Relaxed structures: MnCuAlSn

Biaxial strain was applied to MnCuAlSn in the (001) plane. Positive strain is tensile. The atoms and the rest of the lattice relaxed, so that the only stress is the imposed one.

MnCuAlSn (P4mm), +2.4% biaxial strain in the (001) plane, spin-polarized, relaxed in PBEsol (GPAW):
{"group": "P4mm", "cell": {"a": 3.169, "c": 11.992}, "sites": [["Al", "1a", 0, 0, 0.3751], ["Al", "1a", 0, 0, 0.8752], ["Cu", "1b", 0.5, 0.5, 0.4832], ["Cu", "1b", 0.5, 0.5, 0.9832], ["Mn", "1b", 0.5, 0.5, 0.2632], ["Mn", "1b", 0.5, 0.5, 0.7632], ["Sn", "1a", 0, 0, 0.1285], ["Sn", "1a", 0, 0, 0.6284]]}

MnCuAlSn (P4mm), +3.6% biaxial strain in the (001) plane, spin-polarized, relaxed in PBEsol (GPAW):
{"group": "P4mm", "cell": {"a": 3.206, "c": 5.862}, "sites": [["Al", "1a", 0, 0, 0.7498], ["Cu", "1b", 0.5, 0.5, 0.9694], ["Mn", "1b", 0.5, 0.5, 0.523], ["Sn", "1a", 0, 0, 0.2578]]}

MnCuAlSn (P4mm), +3.6% biaxial strain in the (001) plane, other dimensions held, spin-polarized, relaxed in PBEsol (GPAW):
{"group": "P4mm", "cell": {"a": 3.206, "c": 6.262}, "sites": [["Al", "1a", 0, 0, 0.7535], ["Cu", "1b", 0.5, 0.5, 0.9583], ["Mn", "1b", 0.5, 0.5, 0.5329], ["Sn", "1a", 0, 0, 0.2553]]}
